Relaxed structures: Ti4VGa5

Films of Ti4VGa5 with (110) faces were cut to different thicknesses. Each has the bulk's composition, and bare surfaces. The in-plane lattice was held at the bulk's, and all atoms relaxed.

Ti4VGa5 (P4/mmm), relaxed in PBEsol:
{"group": "P4/mmm", "cell": {"a": 2.739, "c": 19.66}, "sites": [["Ga", "1d", 0.5, 0.5, 0.5], ["Ga", "2h", 0.5, 0.5, 0.0955], ["Ga", "2h", 0.5, 0.5, 0.298], ["Ti", "2g", 0, 0, 0.1976], ["Ti", "2g", 0, 0, 0.3986], ["V", "1a", 0, 0, 0]]}

The (110) surface of Ti4VGa5 (P4/mmm), 3.9 Å film, spin-polarized, relaxed in r2SCAN:
20
Lattice="19.8056 0 0 0 3.8992 0 0 0 14.9365" pbc="T T F"
V 0 1.95 6.405
Ga 1.902 0 6.515
Ga 5.909 0 6.507
Ga 9.903 0 6.511
Ga 13.897 0 6.507
Ga 17.904 0 6.515
Ti 3.899 1.95 6.516
Ti 7.902 1.95 6.499
Ti 11.903 1.95 6.499
Ti 15.906 1.95 6.516
Ti 3.899 0 8.42
Ti 7.902 0 8.438
Ti 11.903 0 8.438
Ti 15.906 0 8.42
Ga 1.902 1.95 8.421
Ga 5.909 1.95 8.429
Ga 9.903 1.95 8.425
Ga 13.897 1.95 8.429
Ga 17.904 1.95 8.421
V 0 0 8.531

The (110) surface of Ti4VGa5 (P4/mmm), 3.9 Å film, spin-polarized, relaxed in PBEsol:
20
Lattice="19.6595 0 0 0 3.8729 0 0 0 14.9365" pbc="T T F"
Ga 1.897 0 6.463
Ga 5.843 0 6.506
Ga 9.83 0 6.506
Ga 13.816 0 6.506
Ga 17.763 0 6.463
Ti 3.852 1.936 6.489
Ti 7.836 1.936 6.509
Ti 11.824 1.936 6.509
Ti 15.808 1.936 6.489
V 0 1.936 6.665
V 0 0 8.271
Ti 3.852 0 8.447
Ti 7.836 0 8.428
Ti 11.824 0 8.428
Ti 15.808 0 8.447
Ga 5.843 1.936 8.43
Ga 9.83 1.936 8.431
Ga 13.816 1.936 8.43
Ga 1.897 1.936 8.474
Ga 17.763 1.936 8.474

The (110) surface of Ti4VGa5 (P4/mmm), 5.8 Å film, spin-polarized, relaxed in r2SCAN (doubtful):
30
Lattice="19.8056 0 0 0 3.8992 0 0 0 16.8729" pbc="T T F"
Ga 5.938 0 6.419
Ga 9.903 0 6.402
Ga 13.868 0 6.419
Ti 7.922 1.95 6.447
Ti 11.884 1.95 6.447
Ga 1.944 0 6.455
Ga 17.862 0 6.455
Ti 3.959 1.95 6.455
Ti 15.846 1.95 6.455
V 0 1.95 6.601
V 0 0 8.436
Ti 3.952 0 8.436
Ti 7.941 0 8.436
Ti 11.865 0 8.436
Ti 15.853 0 8.436
Ga 1.973 1.95 8.436
Ga 5.942 1.95 8.436
Ga 9.903 1.95 8.436
Ga 13.863 1.95 8.436
Ga 17.833 1.95 8.436
V 0 1.95 10.272
Ga 1.944 0 10.418
Ga 17.862 0 10.418
Ti 3.959 1.95 10.418
Ti 7.922 1.95 10.425
Ti 11.884 1.95 10.425
Ti 15.846 1.95 10.418
Ga 5.938 0 10.454
Ga 9.903 0 10.471
Ga 13.868 0 10.454

The (110) surface of Ti4VGa5 (P4/mmm), 5.8 Å film, spin-polarized, relaxed in PBEsol:
30
Lattice="19.6595 0 0 0 3.8729 0 0 0 16.8729" pbc="T T F"
Ga 5.893 0 6.395
Ga 13.766 0 6.395
Ga 1.909 0 6.503
Ga 9.83 0 6.471
Ga 17.751 0 6.503
Ti 3.918 1.936 6.478
Ti 7.863 1.936 6.48
Ti 11.797 1.936 6.48
Ti 15.742 1.936 6.478
V 0 1.936 6.813
V 0 0 8.436
Ti 4.015 0 8.436
Ti 7.797 0 8.436
Ti 11.862 0 8.436
Ti 15.645 0 8.436
Ga 2.014 1.936 8.436
Ga 5.898 1.936 8.436
Ga 9.83 1.936 8.436
Ga 13.762 1.936 8.436
Ga 17.645 1.936 8.436
V 0 1.936 10.06
Ga 1.909 0 10.37
Ga 9.83 0 10.402
Ga 17.751 0 10.37
Ti 3.918 1.936 10.395
Ti 7.863 1.936 10.393
Ti 11.797 1.936 10.393
Ti 15.742 1.936 10.395
Ga 5.893 0 10.477
Ga 13.766 0 10.477

The (110) surface of Ti4VGa5 (P4/mmm), 7.7 Å film, relaxed in r2SCAN:
40
Lattice="19.8056 0 0 0 3.8992 0 0 0 18.8094" pbc="T T F"
Ga 5.917 0 6.368
Ga 9.903 0 6.435
Ga 13.888 0 6.368
Ti 7.93 1.95 6.434
Ti 11.876 1.95 6.434
Ga 1.887 0 6.509
Ga 17.919 0 6.509
Ti 3.89 1.95 6.462
Ti 15.916 1.95 6.462
V 0 1.95 6.821
Ga 5.937 1.95 8.323
Ga 13.869 1.95 8.323
Ti 4.022 0 8.428
Ti 7.868 0 8.422
Ti 11.938 0 8.422
Ti 15.784 0 8.428
Ga 9.903 1.95 8.389
V 0 0 8.502
Ga 1.989 1.95 8.457
Ga 17.817 1.95 8.457
V 0 1.95 10.307
Ga 1.989 0 10.353
Ga 9.903 0 10.42
Ga 17.817 0 10.353
Ti 4.022 1.95 10.382
Ti 7.868 1.95 10.388
Ti 11.938 1.95 10.388
Ti 15.784 1.95 10.382
Ga 5.937 0 10.486
Ga 13.869 0 10.486
V 0 0 11.988
Ti 3.89 0 12.348
Ti 15.916 0 12.348
Ga 1.887 1.95 12.3
Ga 17.919 1.95 12.3
Ti 7.93 0 12.376
Ti 11.876 0 12.376
Ga 5.917 1.95 12.441
Ga 9.903 1.95 12.375
Ga 13.888 1.95 12.441

The (110) surface of Ti4VGa5 (P4/mmm), 7.7 Å film, relaxed in PBEsol:
40
Lattice="19.6595 0 0 0 3.8729 0 0 0 18.8094" pbc="T T F"
Ga 5.873 0 6.38
Ga 13.787 0 6.38
Ga 1.868 0 6.523
Ga 9.83 0 6.456
Ga 17.791 0 6.523
Ti 3.862 1.936 6.49
Ti 7.871 1.936 6.466
Ti 11.788 1.936 6.466
Ti 15.798 1.936 6.49
V 0 1.936 6.85
Ga 5.894 1.936 8.334
Ga 13.766 1.936 8.334
Ti 3.996 0 8.437
Ti 7.805 0 8.431
Ti 11.855 0 8.431
Ti 15.663 0 8.437
Ga 9.83 1.936 8.404
V 0 0 8.529
Ga 1.981 1.936 8.466
Ga 17.678 1.936 8.466
Ga 1.981 0 10.343
Ga 17.678 0 10.343
V 0 1.936 10.28
Ga 9.83 0 10.406
Ti 3.996 1.936 10.373
Ti 7.805 1.936 10.378
Ti 11.855 1.936 10.378
Ti 15.663 1.936 10.373
Ga 5.894 0 10.475
Ga 13.766 0 10.475
V 0 0 11.96
Ti 3.862 0 12.32
Ti 7.871 0 12.344
Ti 11.788 0 12.344
Ti 15.798 0 12.32
Ga 1.868 1.936 12.286
Ga 17.791 1.936 12.286
Ga 5.873 1.936 12.43
Ga 9.83 1.936 12.353
Ga 13.787 1.936 12.43
